Relaxed structures: Sn5As4P

Films of Sn5As4P with (100) faces were cut to different thicknesses. Each has the bulk's composition, and bare surfaces. Indices refer to the conventional cell of the ordered crystal (I4/mmm). On the cubic axes of the simpler crystal in which P and As aren't told apart, (100) is of the type {110}. The in-plane lattice was held at the bulk's, and all atoms relaxed.

The (100) surface of Sn5As4P (I4/mmm), 4.0 Å film, relaxed in r2SCAN:
20
Lattice="28.6323 0 0 0 4.0374 0 0 0 15.0052" pbc="T T F"
As 11.856 2.019 5.519
As 16.777 2.019 5.519
As 5.376 2.019 6.52
As 23.257 2.019 6.52
Sn 14.316 2.019 6.589
Sn 8.348 2.019 6.682
Sn 20.284 2.019 6.682
P 0 2.019 6.822
Sn 11.46 0 7.233
Sn 17.172 0 7.233
Sn 2.856 2.019 7.773
Sn 25.776 2.019 7.773
P 14.316 0 8.183
Sn 5.968 0 8.323
Sn 22.664 0 8.323
Sn 0 0 8.416
As 8.94 0 8.486
As 19.692 0 8.486
As 2.46 0 9.486
As 26.172 0 9.486

The (100) surface of Sn5As4P (I4/mmm), 4.0 Å film, relaxed in PBEsol:
20
Lattice="28.4393 0 0 0 4.0104 0 0 0 15.0052" pbc="T T F"
As 11.724 2.005 5.67
As 16.715 2.005 5.67
As 5.412 2.005 6.376
As 23.027 2.005 6.376
P 0 2.005 6.673
Sn 14.22 2.005 6.721
Sn 8.343 2.005 6.776
Sn 20.096 2.005 6.776
Sn 11.377 0 7.409
Sn 17.063 0 7.409
Sn 2.843 2.005 7.596
Sn 25.596 2.005 7.596
Sn 5.876 0 8.229
Sn 22.563 0 8.229
Sn 0 0 8.284
P 14.22 0 8.333
As 8.808 0 8.63
As 19.632 0 8.63
As 2.496 0 9.336
As 25.944 0 9.336

The (100) surface of Sn5As4P (I4/mmm), 6.0 Å film, relaxed in r2SCAN (doubtful: the cell's symmetry or starting geometry may have kept it from a lower structure):
30
Lattice="28.6323 0 0 0 4.0374 0 0 0 17.0105" pbc="T T F"
Sn 2.622 2.019 6.462
As 11.692 2.019 6.499
As 16.94 2.019 6.499
Sn 26.01 2.019 6.462
As 5.826 2.019 6.625
Sn 8.492 2.019 6.622
Sn 20.14 2.019 6.622
As 22.806 2.019 6.625
P 0 2.019 6.733
Sn 14.316 2.019 6.705
Sn 0 0 8.505
As 2.852 0 8.505
Sn 5.58 0 8.505
As 8.947 0 8.505
Sn 11.631 0 8.505
P 14.316 0 8.505
Sn 17.001 0 8.505
As 19.685 0 8.505
Sn 23.053 0 8.505
As 25.78 0 8.505
P 0 2.019 10.278
Sn 14.316 2.019 10.306
As 5.826 2.019 10.385
Sn 8.492 2.019 10.388
Sn 20.14 2.019 10.388
As 22.806 2.019 10.385
Sn 2.622 2.019 10.548
As 11.692 2.019 10.512
As 16.94 2.019 10.512
Sn 26.01 2.019 10.548

The (100) surface of Sn5As4P (I4/mmm), 6.0 Å film, relaxed in PBEsol (doubtful: the cell's symmetry or starting geometry may have kept it from a lower structure):
30
Lattice="28.4393 0 0 0 4.0104 0 0 0 17.0105" pbc="T T F"
Sn 2.657 2.005 6.498
As 11.553 2.005 6.496
As 16.886 2.005 6.496
Sn 25.782 2.005 6.498
As 5.784 2.005 6.595
Sn 8.487 2.005 6.59
Sn 19.952 2.005 6.59
As 22.655 2.005 6.595
P 0 2.005 6.721
Sn 14.22 2.005 6.695
Sn 0 0 8.505
As 2.868 0 8.505
Sn 5.632 0 8.505
As 8.803 0 8.505
Sn 11.517 0 8.505
P 14.22 0 8.505
Sn 16.922 0 8.505
As 19.637 0 8.505
Sn 22.807 0 8.505
As 25.571 0 8.505
P 0 2.005 10.289
Sn 14.22 2.005 10.316
As 5.784 2.005 10.416
Sn 8.487 2.005 10.42
Sn 19.952 2.005 10.42
As 22.655 2.005 10.416
Sn 2.657 2.005 10.513
As 11.553 2.005 10.515
As 16.886 2.005 10.515
Sn 25.782 2.005 10.513
